Relaxed structures: GaAl3P2Sb2

In GaAl3P2Sb2, one P atom in 8 was replaced by C, S or Sn. All runs used one cell of 32 atoms, in which the atoms and the lattice relaxed.

GaAl3P2Sb2 (P-4m2), relaxed in LAK (VASP):
{"group": "P-4m2", "cell": {"a": 4.156, "c": 11.725}, "sites": [["Al", "1c", 0.5, 0.5, 0.5], ["Al", "2e", 0, 0, 0.2795], ["Ga", "1b", 0.5, 0.5, 0], ["P", "2g", 0, 0.5, 0.3903], ["Sb", "2g", 0, 0.5, 0.8608]]}

C substituting for P in GaAl3P2Sb2 (P-4m2), 1 in 8, relaxed in PBE (VASP):
32
Lattice="0 8.2468 0 -8.0579 0 0 4.0289 4.1234 11.6628" pbc="T T T"
Ga -6.097 6.185 0.103
Ga -1.961 6.185 0.103
Sb -6.122 4.083 1.649
Sb -1.936 4.083 1.649
Sb -6.122 8.287 1.649
Sb -1.936 8.287 1.649
Al -4.029 4.09 3.296
Al -4.029 8.281 3.296
Al 0 3.8 3.523
Al 0 8.571 3.523
P -4.029 6.185 4.542
P 0 6.185 4.464
P -4.029 2.062 4.592
C 0 2.062 4.589
Al -1.741 2.062 5.655
Al 1.741 2.062 5.655
Al -1.964 6.185 5.825
Al 1.964 6.185 5.825
P -1.978 4.081 7.041
P 1.978 4.081 7.041
P -1.978 8.289 7.041
P 1.978 8.289 7.041
Al -4.029 4.082 8.312
Al -4.029 8.288 8.312
Al 0 4.104 8.407
Al 0 8.266 8.407
Sb -4.029 6.185 9.933
Sb 0 6.185 10.023
Sb -4.029 10.308 10.017
Sb 0 10.308 10.12
Ga -2.034 6.185 11.662
Ga 2.034 6.185 11.662

C substituting for P in GaAl3P2Sb2 (P-4m2), 1 in 8, relaxed in LAK (VASP):
32
Lattice="0 8.2537 0 -8.0808 0 0 4.0404 4.1268 11.7326" pbc="T T T"
Ga -6.076 2.063 0.003
Ga -2.005 2.063 0.003
Ga -6.116 6.19 0.093
Ga -1.965 6.19 0.093
Sb -6.132 4.091 1.664
Sb -1.949 4.091 1.664
Sb -6.132 8.29 1.664
Sb -1.949 8.29 1.664
Al -4.04 4.1 3.317
Al -4.04 8.281 3.317
Al 0 3.806 3.538
Al 0 8.574 3.538
P 0 6.19 4.52
P -4.04 2.063 4.601
C 0 2.063 4.619
P -4.04 6.19 4.574
Al -1.753 2.063 5.694
Al 1.753 2.063 5.694
Al -1.975 6.19 5.863
Al 1.975 6.19 5.863
P -1.984 4.089 7.089
P 1.984 4.089 7.089
P -1.984 8.292 7.089
P 1.984 8.292 7.089
Al -4.04 4.089 8.358
Al 0 4.109 8.449
Al -4.04 8.291 8.358
Al 0 8.271 8.449
Sb -4.04 6.19 9.996
Sb 0 6.19 10.077
Sb -4.04 10.317 10.065
Sb 0 10.317 10.164

S substituting for P in GaAl3P2Sb2 (P-4m2), 1 in 8, relaxed in PBE (VASP):
32
Lattice="0 8.3953 0 -8.3325 0 0 4.1662 4.1976 11.4827" pbc="T T T"
Ga -6.259 6.296 0.024
Ga -2.074 6.296 0.024
Sb -6.26 4.183 1.608
Sb -2.073 4.183 1.608
Sb -6.26 8.41 1.608
Sb -2.073 8.41 1.608
Al -4.166 4.209 3.218
Al 0 4.258 3.245
Al 0 8.335 3.245
Al -4.166 8.384 3.218
P -4.166 2.099 4.452
S 0 2.099 4.479
P -4.166 6.296 4.484
P 0 6.296 4.503
Al -2.086 6.296 5.748
Al 2.086 6.296 5.748
Al -6.193 10.494 5.764
Al -2.139 10.494 5.764
P -2.068 4.188 6.979
P 2.068 4.188 6.979
P -2.068 8.405 6.979
P 2.068 8.405 6.979
Al -4.166 4.171 8.241
Al -4.166 8.422 8.241
Al 0 4.188 8.275
Al 0 8.405 8.275
Sb -4.166 6.296 9.83
Sb 0 6.296 9.877
Sb -4.166 10.494 9.886
Sb 0 10.494 9.9
Ga -2.1 6.296 11.468
Ga 2.1 6.296 11.468

S substituting for P in GaAl3P2Sb2 (P-4m2), 1 in 8, relaxed in LAK (VASP):
32
Lattice="0 8.3913 0 -8.3382 0 0 4.1691 4.1957 11.5811" pbc="T T T"
Ga -6.257 6.293 0.026
Ga -2.081 6.293 0.026
Sb -6.264 4.179 1.628
Sb -2.074 4.179 1.628
Sb -6.264 8.408 1.628
Sb -2.074 8.408 1.628
Al -4.169 4.203 3.247
Al -4.169 8.384 3.247
Al 0 4.257 3.274
Al 0 8.33 3.274
P -4.169 2.098 4.499
S 0 2.098 4.527
P -4.169 6.293 4.521
P 0 6.293 4.539
Al -6.251 6.293 5.794
Al -2.088 6.293 5.794
Al -6.199 10.489 5.811
Al -2.14 10.489 5.811
P -2.072 4.186 7.038
P 2.072 4.186 7.038
P -2.072 8.401 7.038
P 2.072 8.401 7.038
Al -4.169 4.172 8.316
Al 0 4.183 8.336
Al -4.169 8.415 8.316
Al 0 8.404 8.336
Sb -4.169 6.293 9.92
Sb 0 6.293 9.948
Sb -4.169 10.489 9.971
Sb 0 10.489 9.975
Ga -2.094 6.293 11.562
Ga 2.094 6.293 11.562

Sn substituting for P in GaAl3P2Sb2 (P-4m2), 1 in 8, relaxed in PBE (VASP):
32
Lattice="0 8.3346 0 -8.3174 0 0 4.1587 4.1673 11.8556" pbc="T T T"
Ga -6.206 2.084 0.061
Ga -2.112 2.084 0.061
Sb -6.194 4.234 1.6
Sb -2.123 4.234 1.6
Sb -6.194 8.267 1.6
Sb -2.123 8.267 1.6
Al 0 4.336 3.2
Al 0 8.165 3.2
Al -4.159 4.173 3.337
Al -4.159 8.329 3.337
P -4.159 2.084 4.63
Sn 0 2.084 4.555
P -4.159 6.251 4.627
P 0 6.251 4.648
Al -6.215 6.251 5.94
Al -2.102 6.251 5.94
Al -6.135 10.418 6.033
Al -2.182 10.418 6.033
P -2.126 4.21 7.28
P 2.126 4.21 7.28
P -2.126 8.291 7.28
P 2.126 8.291 7.28
Al 0 4.203 8.503
Al 0 8.299 8.503
Al -4.159 4.231 8.612
Al -4.159 8.271 8.612
Sb 0 10.418 10.07
Sb 0 6.251 10.222
Sb -4.159 10.418 10.211
Sb -4.159 6.251 10.344
Ga -2.012 10.418 11.745
Ga 2.012 10.418 11.745

Sn substituting for P in GaAl3P2Sb2 (P-4m2), 1 in 8, relaxed in LAK (VASP):
32
Lattice="0 8.3553 0 -8.3436 0 0 4.1718 4.1777 11.9219" pbc="T T T"
Ga -6.227 2.089 0.067
Ga -2.116 2.089 0.067
Sb -6.215 4.247 1.617
Sb -2.129 4.247 1.617
Sb -6.215 8.286 1.617
Sb -2.129 8.286 1.617
Al 0 4.359 3.214
Al 0 8.174 3.214
Al -4.172 4.185 3.361
Al -4.172 8.348 3.361
Sn 0 2.089 4.582
P -4.172 2.089 4.66
P -4.172 6.266 4.656
P 0 6.266 4.671
Al -6.234 6.266 5.973
Al -2.11 6.266 5.973
Al -6.144 10.444 6.067
Al -2.2 10.444 6.067
P -2.133 4.222 7.32
P 2.133 4.222 7.32
P -2.133 8.311 7.32
P 2.133 8.311 7.32
Al 0 4.214 8.55
Al 0 8.319 8.55
Al -4.172 4.241 8.651
Al -4.172 8.292 8.651
Sb 0 10.444 10.124
Sb 0 6.266 10.277
Sb -4.172 10.444 10.259
Sb -4.172 6.266 10.391
Ga -2.02 10.444 11.807
Ga 2.02 10.444 11.807
